Relaxed structures: NbN

In NbN, one N atom in 18 was replaced by C, O or S. All runs used one cell of 36 atoms, in which the atoms and the lattice relaxed.

C substituting for N in NbN (P63/mmc), 1 in 18, relaxed in PBE (Quantum ESPRESSO):
{"group": "R-3m", "cell": {"a": 8.966, "c": 16.659}, "sites": [["C", "3a", 0, 0, 0], ["N", "3b", 0, 0, 0.5], ["N", "6c", 0, 0, 0.1672], ["N", "6c", 0, 0, 0.3334], ["N", "18f", 0, 0.3345, 0], ["N", "18g", 0, 0.3337, 0.5], ["Nb", "18h", 0.1109, 0.2218, 0.0826], ["Nb", "18h", 0.111, 0.2221, 0.75], ["Nb", "18h", 0.111, 0.5555, 0.0836]]}

O substituting for N in NbN (P63/mmc), 1 in 18, relaxed in PBE (Quantum ESPRESSO):
{"group": "R-3m", "cell": {"a": 8.943, "c": 16.761}, "sites": [["N", "3b", 0, 0, 0.5], ["N", "6c", 0, 0, 0.1664], ["N", "6c", 0, 0, 0.3332], ["N", "18f", 0, 0.3318, 0], ["N", "18g", 0, 0.3329, 0.5], ["Nb", "18h", 0.1078, 0.5539, 0.7516], ["Nb", "18h", 0.1108, 0.5554, 0.4165], ["Nb", "18h", 0.1111, 0.2222, 0.4163], ["O", "3a", 0, 0, 0]]}

S substituting for N in NbN (P63/mmc), 1 in 18, relaxed in PBE (Quantum ESPRESSO):
{"group": "R-3m", "cell": {"a": 9.022, "c": 16.866}, "sites": [["N", "3b", 0, 0, 0.5], ["N", "6c", 0, 0, 0.1699], ["N", "6c", 0, 0, 0.3333], ["N", "18f", 0, 0.3346, 0], ["N", "18g", 0, 0.3333, 0.5], ["Nb", "18h", 0.099, 0.5495, 0.7546], ["Nb", "18h", 0.1109, 0.2218, 0.4163], ["Nb", "18h", 0.1111, 0.2221, 0.749], ["S", "3a", 0, 0, 0]]}
